Relaxed structures: TaNbW6

One point defect at a time was put into TaNbW6: Ta-on-Nb antisite; Ta vacancy; Nb-on-Ta antisite. The perfect cell has 32 atoms. Its lattice was held, and the atoms relaxed.

TaNbW6 (P4/mmm), relaxed in r2SCAN+rVV10:
{"group": "P4/mmm", "cell": {"a": 4.505, "c": 6.377}, "sites": [["Nb", "1d", 0.5, 0.5, 0.5], ["Ta", "1a", 0, 0, 0], ["W", "1b", 0, 0, 0.5], ["W", "1c", 0.5, 0.5, 0], ["W", "4i", 0, 0.5, 0.2504]]}

A neutral Ta-on-Nb antisite in TaNbW6 (P4/mmm), 32-atom cell, relaxed in r2SCAN:
{"group": "I4/mmm", "cell": {"a": 9.035, "c": 12.782}, "sites": [["Nb", "2b", 0, 0, 0.5], ["Nb", "4c", 0, 0.5, 0], ["Ta", "2a", 0, 0, 0], ["Ta", "8f", 0.25, 0.25, 0.25], ["W", "4d", 0, 0.5, 0.25], ["W", "4e", 0, 0, 0.2496], ["W", "8h", 0.2497, 0.2497, 0], ["W", "16n", 0, 0.2499, 0.3752], ["W", "16n", 0, 0.2503, 0.125]]}

A neutral Ta-on-Nb antisite in TaNbW6 (P4/mmm), 32-atom cell, relaxed in PBEsol:
{"group": "I4/mmm", "cell": {"a": 8.986, "c": 12.719}, "sites": [["Nb", "2b", 0, 0, 0.5], ["Nb", "4c", 0, 0.5, 0], ["Ta", "2a", 0, 0, 0], ["Ta", "8f", 0.25, 0.25, 0.25], ["W", "4d", 0, 0.5, 0.25], ["W", "4e", 0, 0, 0.2497], ["W", "8h", 0.2497, 0.2497, 0], ["W", "16n", 0, 0.2499, 0.3753], ["W", "16n", 0, 0.2503, 0.1249]]}

A neutral Ta-on-Nb antisite in TaNbW6 (P4/mmm), 32-atom cell, relaxed in r2SCAN+rVV10:
{"group": "I4/mmm", "cell": {"a": 9.011, "c": 12.753}, "sites": [["Nb", "2b", 0, 0, 0.5], ["Nb", "4c", 0, 0.5, 0], ["Ta", "2a", 0, 0, 0], ["Ta", "8f", 0.25, 0.25, 0.25], ["W", "4d", 0, 0.5, 0.25], ["W", "4e", 0, 0, 0.2496], ["W", "8h", 0.2496, 0.2496, 0], ["W", "16n", 0, 0.2499, 0.3752], ["W", "16n", 0, 0.2503, 0.125]]}

A neutral Ta vacancy in TaNbW6 (P4/mmm), 32-atom cell, relaxed in r2SCAN:
{"group": "I4/mmm", "cell": {"a": 9.035, "c": 12.782}, "sites": [["Nb", "8f", 0.25, 0.25, 0.25], ["Ta", "2b", 0, 0, 0.5], ["Ta", "4c", 0, 0.5, 0], ["W", "4d", 0, 0.5, 0.25], ["W", "4e", 0, 0, 0.2487], ["W", "8h", 0.2487, 0.2487, 0], ["W", "16n", 0, 0.245, 0.1226], ["W", "16n", 0, 0.251, 0.3743]]}

A neutral Ta vacancy in TaNbW6 (P4/mmm), 32-atom cell, relaxed in PBEsol:
{"group": "I4/mmm", "cell": {"a": 8.986, "c": 12.719}, "sites": [["Nb", "8f", 0.25, 0.25, 0.25], ["Ta", "2b", 0, 0, 0.5], ["Ta", "4c", 0, 0.5, 0], ["W", "4d", 0, 0.5, 0.25], ["W", "4e", 0, 0, 0.2487], ["W", "8h", 0.2487, 0.2487, 0], ["W", "16n", 0, 0.2453, 0.1228], ["W", "16n", 0, 0.2507, 0.3743]]}

A neutral Ta vacancy in TaNbW6 (P4/mmm), 32-atom cell, relaxed in r2SCAN+rVV10:
{"group": "I4/mmm", "cell": {"a": 9.011, "c": 12.753}, "sites": [["Nb", "8f", 0.25, 0.25, 0.25], ["Ta", "2b", 0, 0, 0.5], ["Ta", "4c", 0, 0.5, 0], ["W", "4d", 0, 0.5, 0.25], ["W", "4e", 0, 0, 0.2488], ["W", "8h", 0.2488, 0.2488, 0], ["W", "16n", 0, 0.2449, 0.1226], ["W", "16n", 0, 0.2509, 0.3743]]}

A neutral Nb-on-Ta antisite in TaNbW6 (P4/mmm), 32-atom cell, relaxed in r2SCAN:
{"group": "I4/mmm", "cell": {"a": 9.035, "c": 12.782}, "sites": [["Nb", "2a", 0, 0, 0], ["Nb", "8f", 0.25, 0.25, 0.25], ["Ta", "2b", 0, 0, 0.5], ["Ta", "4c", 0, 0.5, 0], ["W", "4d", 0, 0.5, 0.25], ["W", "4e", 0, 0, 0.2503], ["W", "8h", 0.2496, 0.2496, 0.5], ["W", "16n", 0, 0.2497, 0.125], ["W", "16n", 0, 0.2501, 0.3748]]}

A neutral Nb-on-Ta antisite in TaNbW6 (P4/mmm), 32-atom cell, relaxed in PBEsol:
{"group": "I4/mmm", "cell": {"a": 8.986, "c": 12.719}, "sites": [["Nb", "2a", 0, 0, 0], ["Nb", "8f", 0.25, 0.25, 0.25], ["Ta", "2b", 0, 0, 0.5], ["Ta", "4c", 0, 0.5, 0], ["W", "4d", 0, 0.5, 0.25], ["W", "4e", 0, 0, 0.2503], ["W", "8h", 0.2497, 0.2497, 0.5], ["W", "16n", 0, 0.2497, 0.1251], ["W", "16n", 0, 0.2501, 0.3747]]}

A neutral Nb-on-Ta antisite in TaNbW6 (P4/mmm), 32-atom cell, relaxed in r2SCAN+rVV10:
{"group": "I4/mmm", "cell": {"a": 9.011, "c": 12.753}, "sites": [["Nb", "2a", 0, 0, 0], ["Nb", "8f", 0.25, 0.25, 0.25], ["Ta", "2b", 0, 0, 0.5], ["Ta", "4c", 0, 0.5, 0], ["W", "4d", 0, 0.5, 0.25], ["W", "4e", 0, 0, 0.2504], ["W", "8h", 0.2496, 0.2496, 0.5], ["W", "16n", 0, 0.2497, 0.125], ["W", "16n", 0, 0.2501, 0.3748]]}
